Computed properties of ZnHfAs2 (R-3m)

This crystal was derived from MgHfAs2 (R-3m) by replacing Mg by Zn.

r2SCAN: meta-GGA DFT (our DFT code), gave the structure
PBEsol: plane-wave DFT (our DFT code), relaxed for itself
SevenNet-l3i5: machine-learned potential, relaxed for itself
BEEF-vdW: plane-wave DFT (VASP), relaxed for itself

Computing times, on virtual CPUs of a shared AMD EPYC server
Method | k-points | One run
r2SCAN (our DFT code) | 12×12×12 | 77 s on 1 CPU
PBEsol (our DFT code) | 12×12×12 | 54 s on 1 CPU
BEEF-vdW (VASP) | 12×12×12 | not given
HSE06 (our DFT code) | 10×10×10 | 46 s on 8 CPUs
SevenNet-l3i5 | n/a | under 1 s on 1 CPU
One run is the wall time to compute the 4-atom cell from scratch, at fixed geometry with those k-points, plus any analysis of its bands, orbitals and charges, which differs between methods.

A machine-learned potential finds that this structure, once disturbed, distorts and gains at least 75 meV per atom. The Fermi velocity is from interpolated bands, which at times puts it 10 to 20% too low. BEEF-vdW is a GGA with nonlocal correlation for dispersion forces, fitted with surface chemistry in mind. The density of states is a broadened average over interpolated bands, and can be 20% or more from the value at the Fermi level itself.

The crystal is trigonal (R-3m). Its primitive cell in fractional coordinates:
a, b, c = 3.806, 3.806, 6.656 Å; α, β, γ = 90°, 106.61°, 60°
Zn 0 0 0
As 0.4968 0.2516 0.2451
As 0.5032 0.7484 0.7549
Hf 0 0.5 0.5

At 0 K, r2SCAN finds no imaginary vibration at the zone centre, though SevenNet-l3i5 finds it unstable, with imaginary vibration in a supercell of 32 atoms (down to 36i cm⁻¹).

Property | Method and value
Formation energy (eV/atom) | r2SCAN gives −0.512, PBEsol gives −0.384, SevenNet-l3i5 gives −0.437, BEEF-vdW gives −0.348
Volume per atom (Å³) | r2SCAN gives 19.70, PBEsol gives 19.13, SevenNet-l3i5 gives 19.51, BEEF-vdW gives 20.37
Bulk modulus (GPa) | SevenNet-l3i5 gives 88
Density of states at E_F (states/eV per atom) | r2SCAN gives 0.22, PBEsol gives 0.32, BEEF-vdW gives 0.31
Highest phonon at Γ (cm⁻¹) | r2SCAN gives 204, PBEsol gives 197, SevenNet-l3i5 gives 205
Mean Fermi velocity (10⁵ m/s) | r2SCAN gives 6.1, PBEsol gives 5.9, BEEF-vdW gives 5.6

It has no band gap in r2SCAN, and the states at the Fermi level are mainly Hf d and As p. It has none in HSE06 either.